Monoclinic Cu2B2S3Se from first principles

The starting structure is a calculated one from the Open Quantum Materials Database.

How was it computed?
We optimised the atoms and lattice with plane-wave r2SCAN in our DFT code, keeping the symmetry. We then ran the hybrid HSE06 (VASP) on the result. For comparison we relaxed it with PBEsol (our DFT code).

Computing times, on virtual CPUs of a shared AMD EPYC server
Method | k-points | One run
r2SCAN (our DFT code) | 6×6×6 | 79 s on 1 CPU
PBEsol (our DFT code) | 6×6×6 | 49 s on 1 CPU
TASK (VASP) | 6×6×6 | not given
mBJ (VASP) | 6×6×6 | not given
HSE06 (VASP) | 3×3×3 | not given
DD-RSH-CAM (VASP) | 3×3×3 | not given
One run is the wall time to compute the 8-atom cell from scratch, at fixed geometry with those k-points, plus any analysis of its bands, orbitals and charges, which differs between methods. One run of DD-RSH-CAM (VASP) leaves out the run for its permittivity.

The formation energy's elemental references include the S8 molecule.

Where are the atoms?
data_Cu2B2S3Se
_symmetry_space_group_name_H-M 'C2'
_symmetry_Int_Tables_number 5
_cell_length_a 10.437
_cell_length_b 5.013
_cell_length_c 5.115
_cell_angle_alpha 90
_cell_angle_beta 118.36
_cell_angle_gamma 90
loop_
_atom_site_label
_atom_site_fract_x
_atom_site_fract_y
_atom_site_fract_z
B1 0.3716 0.0236 0.612
S1 0 0.7179 0.5
S2 0.2502 0.2685 0.6942
Cu1 0.3665 0.5012 0.1272
Se1 0 0.3115 0

Cu has 3 S at 2.25 to 2.28 and 1 Se at 2.38 Å; B has 3 S at 1.95 and 1 Se at 2.08 Å.

What is known of its stability?
At 0 K, r2SCAN finds no imaginary vibration at the zone centre.

What does the calculation predict?
Property | Method and value
Band gap (eV) | r2SCAN gives 1.81, HSE06 gives 2.60, PBEsol gives 1.45
Formation energy (eV/atom) | r2SCAN gives −0.388, PBEsol gives −0.348
Volume per atom (Å³) | r2SCAN gives 14.72, PBEsol gives 14.40
Mean static permittivity | r2SCAN gives 9.3, PBEsol gives 10.1
Bulk modulus (GPa) | PBEsol gives 121
Harmonic-mean electron mass (m_e) | r2SCAN gives 0.435, PBEsol gives 0.437

In r2SCAN the gap is direct; the valence edge is mainly S p and Cu d.